Relaxed structures: HfSnS4

Biaxial strain was applied to HfSnS4 in the (100) plane. Positive strain is tensile. Indices refer to the conventional cell of the ordered crystal (C2/m). On the hexagonal axes of the simpler crystal in which Sn and Hf aren't told apart, (100) is of the type {0001}. The atoms and the rest of the lattice relaxed, so that the only stress is the imposed one.

HfSnS4 (C2/m), relaxed in HSE06+D3 (VASP):
{"group": "C2/m", "cell": {"a": 13.607, "b": 3.622, "c": 6.35, "beta": 116.68}, "sites": [["Hf", "2a", 0, 0, 0], ["S", "4i", 0.1188, 0, 0.451], ["S", "4i", 0.1189, 0.5, 0.9541], ["Sn", "2d", 0, 0.5, 0.5]]}

HfSnS4 (C2/m), -3% biaxial strain in the (100) plane, relaxed in HSE06+D3 (VASP):
{"group": "C2/m", "cell": {"a": 13.71, "b": 3.513, "c": 6.16, "beta": 115.75}, "sites": [["Hf", "2a", 0, 0, 0], ["S", "4i", 0.1206, 0, 0.4533], ["S", "4i", 0.121, 0.5, 0.9571], ["Sn", "2d", 0, 0.5, 0.5]]}

HfSnS4 (C2/m), -3% biaxial strain in the (100) plane, relaxed in rev-vdW-DF2 (VASP):
{"group": "C2/m", "cell": {"a": 13.393, "b": 3.531, "c": 6.203, "beta": 116.59}, "sites": [["Hf", "2a", 0, 0, 0], ["S", "4i", 0.1264, 0.5, 0.9642], ["S", "4i", 0.1268, 0, 0.4566], ["Sn", "2d", 0, 0.5, 0.5]]}

HfSnS4 (C2/m), -3% biaxial strain in the (100) plane, relaxed in r2SCAN+D3(BJ) (VASP):
{"group": "C2/m", "cell": {"a": 13.469, "b": 3.521, "c": 6.169, "beta": 116.42}, "sites": [["Hf", "2a", 0, 0, 0], ["S", "4i", 0.124, 0.5, 0.9604], ["S", "4i", 0.1241, 0, 0.4562], ["Sn", "2d", 0, 0.5, 0.5]]}

HfSnS4 (C2/m), -1.5% biaxial strain in the (100) plane, relaxed in HSE06+D3 (VASP):
{"group": "C2/m", "cell": {"a": 13.66, "b": 3.568, "c": 6.255, "beta": 116.2}, "sites": [["Hf", "2a", 0, 0, 0], ["S", "4i", 0.1197, 0, 0.4521], ["S", "4i", 0.12, 0.5, 0.9556], ["Sn", "2d", 0, 0.5, 0.5]]}

HfSnS4 (C2/m), -1.5% biaxial strain in the (100) plane, relaxed in rev-vdW-DF2 (VASP):
{"group": "C2/m", "cell": {"a": 13.318, "b": 3.586, "c": 6.299, "beta": 117.09}, "sites": [["Hf", "2a", 0, 0, 0], ["S", "4i", 0.1256, 0.5, 0.9632], ["S", "4i", 0.1262, 0, 0.4555], ["Sn", "2d", 0, 0.5, 0.5]]}

HfSnS4 (C2/m), -1.5% biaxial strain in the (100) plane, relaxed in r2SCAN+D3(BJ) (VASP):
{"group": "C2/m", "cell": {"a": 13.413, "b": 3.576, "c": 6.265, "beta": 116.9}, "sites": [["Hf", "2a", 0, 0, 0], ["S", "4i", 0.123, 0.5, 0.9591], ["S", "4i", 0.1233, 0, 0.4551], ["Sn", "2d", 0, 0.5, 0.5]]}

HfSnS4 (C2/m), +1.5% biaxial strain in the (100) plane, relaxed in HSE06+D3 (VASP):
{"group": "C2/m", "cell": {"a": 13.559, "b": 3.676, "c": 6.446, "beta": 117.23}, "sites": [["Hf", "2a", 0, 0, 0], ["S", "4i", 0.1177, 0.5, 0.9529], ["S", "4i", 0.1179, 0, 0.4502], ["Sn", "2d", 0, 0.5, 0.5]]}

HfSnS4 (C2/m), +1.5% biaxial strain in the (100) plane, relaxed in rev-vdW-DF2 (VASP):
{"group": "C2/m", "cell": {"a": 13.136, "b": 3.695, "c": 6.49, "beta": 118.33}, "sites": [["Hf", "2a", 0, 0, 0], ["S", "4i", 0.1242, 0.5, 0.9618], ["S", "4i", 0.1255, 0, 0.4533], ["Sn", "2d", 0, 0.5, 0.5]]}

HfSnS4 (C2/m), +1.5% biaxial strain in the (100) plane, relaxed in r2SCAN+D3(BJ) (VASP):
{"group": "C2/m", "cell": {"a": 13.29, "b": 3.685, "c": 6.455, "beta": 117.97}, "sites": [["Hf", "2a", 0, 0, 0], ["S", "4i", 0.1209, 0.5, 0.9567], ["S", "4i", 0.1219, 0, 0.4531], ["Sn", "2d", 0, 0.5, 0.5]]}

HfSnS4 (C2/m), +3% biaxial strain in the (100) plane, relaxed in HSE06+D3 (VASP):
{"group": "C2/m", "cell": {"a": 13.5, "b": 3.731, "c": 6.541, "beta": 117.82}, "sites": [["Hf", "2a", 0, 0, 0], ["S", "4i", 0.1165, 0.5, 0.9516], ["S", "4i", 0.1171, 0, 0.4493], ["Sn", "2d", 0, 0.5, 0.5]]}

HfSnS4 (C2/m), +3% biaxial strain in the (100) plane, relaxed in rev-vdW-DF2 (VASP):
{"group": "C2/m", "cell": {"a": 13.038, "b": 3.75, "c": 6.586, "beta": 118.96}, "sites": [["Hf", "2a", 0, 0, 0], ["S", "4i", 0.1236, 0.5, 0.961], ["S", "4i", 0.1252, 0, 0.452], ["Sn", "2d", 0, 0.5, 0.5]]}

HfSnS4 (C2/m), +3% biaxial strain in the (100) plane, relaxed in r2SCAN+D3(BJ) (VASP):
{"group": "C2/m", "cell": {"a": 13.22, "b": 3.739, "c": 6.551, "beta": 118.56}, "sites": [["Hf", "2a", 0, 0, 0], ["S", "4i", 0.1199, 0.5, 0.9555], ["S", "4i", 0.1212, 0, 0.4522], ["Sn", "2d", 0, 0.5, 0.5]]}

HfSnS4 (C2/m), +3% biaxial strain in the (100) plane, other dimensions held, relaxed in HSE06+D3 (VASP):
{"group": "C2/m", "cell": {"a": 13.69, "b": 3.731, "c": 6.541, "beta": 117.34}, "sites": [["Hf", "2a", 0, 0, 0], ["S", "4i", 0.1146, 0.5, 0.9496], ["S", "4i", 0.1151, 0, 0.4471], ["Sn", "2d", 0, 0.5, 0.5]]}

HfSnS4 (C2/m), +3% biaxial strain in the (100) plane, other dimensions held, relaxed in rev-vdW-DF2 (VASP):
{"group": "C2/m", "cell": {"a": 13.319, "b": 3.75, "c": 6.586, "beta": 118.39}, "sites": [["Hf", "2a", 0, 0, 0], ["S", "4i", 0.1207, 0.5, 0.9586], ["S", "4i", 0.1222, 0, 0.4499], ["Sn", "2d", 0, 0.5, 0.5]]}

HfSnS4 (C2/m), +3% biaxial strain in the (100) plane, other dimensions held, relaxed in r2SCAN+D3(BJ) (VASP):
{"group": "C2/m", "cell": {"a": 13.438, "b": 3.739, "c": 6.551, "beta": 118.1}, "sites": [["Hf", "2a", 0, 0, 0], ["S", "4i", 0.1178, 0.5, 0.9537], ["S", "4i", 0.119, 0, 0.4502], ["Sn", "2d", 0, 0.5, 0.5]]}
